HgCuSTe (P3m1)

HgCuSTe was derived from HgZnSTe (P3m1; itself made from ZnS by substitution) by replacing Zn by Cu.

Method
GPAW relaxed the cell in PBEsol, with GPAW's PBE PAW data sets, plane waves to 550 eV, Gaussian smearing of 0.1 eV. A copy was also relaxed with the machine-learned potential MACE-MPA-0.

Computing times, on virtual CPUs of a shared server
Method | k-points | One run
PBEsol (GPAW) | 10×10×6 | 1.8 min on 2 CPUs
MACE-MPA-0 | n/a | under 1 s on 1 CPU
One run is the wall time to compute the 4-atom cell from scratch, at fixed geometry with those k-points, plus any analysis of its bands, orbitals and charges, which differs between methods.

The density of states is a broadened average over interpolated bands, and can be 20% or more from the value at the Fermi level itself. The formation energy's elemental references include the S8 molecule. The Fermi velocity is from interpolated bands, which at times puts it 10 to 20% too low.

Structure
data_HgCuSTe
_symmetry_space_group_name_H-M 'P3m1'
_symmetry_Int_Tables_number 156
_cell_length_a 4.027
_cell_length_b 4.027
_cell_length_c 7.019
_cell_angle_alpha 90
_cell_angle_beta 90
_cell_angle_gamma 120
loop_
_atom_site_label
_atom_site_fract_x
_atom_site_fract_y
_atom_site_fract_z
S1 0.6667 0.3333 0.8421
Cu1 0.6667 0.3333 0.5275
Te1 0.3333 0.6667 0.3863
Hg1 0.3333 0.6667 0.9942

Stability
At 0 K, PBEsol finds no imaginary vibration at the zone centre.

Properties
Property | PBEsol | MACE-MPA-0
Formation energy (eV/atom) | −0.122 | −0.116
Volume per atom (Å³) | 24.65 | 26.55
Bulk modulus (GPa) | n/a | 47
Density of states at E_F (states/eV per atom) | 0.43 | n/a
Highest phonon at Γ (cm⁻¹) | 309 | 247
Mean Fermi velocity (10⁵ m/s) | 4.7 | n/a

It has no band gap in PBEsol, and the states at the Fermi level are mainly Cu d and Te p.